Computed properties of KScSn2O6 (Amm2)

KScSn2O6 was modelled from KLaTi2O6 (Cm; itself made from BaTiO3 by substitution) by replacing La by Sc, then replacing Ti by Sn.

Structure relaxed by PBE in the program VASP. Also run on that structure: r2SCAN (VASP). Relaxed separately: the machine-learned potential SevenNet-0+D3(BJ).

Computing times, on virtual CPUs of a shared server
Method | k-points | One run
PBE (VASP) | 6×6×3 | 2.4 min on 1 CPU
r2SCAN (VASP) | 6×6×3 | 3.7 min on 1 CPU
SevenNet-0+D3(BJ) | n/a | under 1 s on 1 CPU
One run is the wall time to compute the 10-atom cell from scratch, at fixed geometry with those k-points, plus any analysis of its bands, orbitals and charges, which differs between methods.

A machine-learned potential finds that this structure, once disturbed, distorts and gains at least 86 meV per atom.

Orthorhombic, Amm2 (No. 38), with a = 8.145 Å, b = 5.711 Å, c = 5.938 Å
O 8f (0.210, 0.271, 0.283), 2a (0, 0, 0.543), 2b (1/2, 0, 1/2)
K 2b (1/2, 0, 0.998)
Sn 4c (0.251, 0, 0.502)
Sc 2a (0, 0, 0.881)

Sc has 5 O at 2.00 to 2.23 Å.

At 0 K, SevenNet-0+D3(BJ) finds it unstable, with imaginary vibration in a supercell of 40 atoms (down to 182i cm⁻¹).

Band gap (eV): PBE gives 0.93, r2SCAN gives 1.51
Formation energy (eV/atom): PBE gives −1.931, SevenNet-0+D3(BJ) gives −2.071
Volume per atom (Å³): PBE gives 13.81, SevenNet-0+D3(BJ) gives 13.48
Bulk modulus (GPa): SevenNet-0+D3(BJ) gives 120
Harmonic-mean electron mass (m_e): PBE gives 0.217
Harmonic-mean hole mass (m_e): PBE gives 1.65

In PBE the gap is indirect; the valence edge is mainly O p; the conduction edge is mainly Sn s and O s.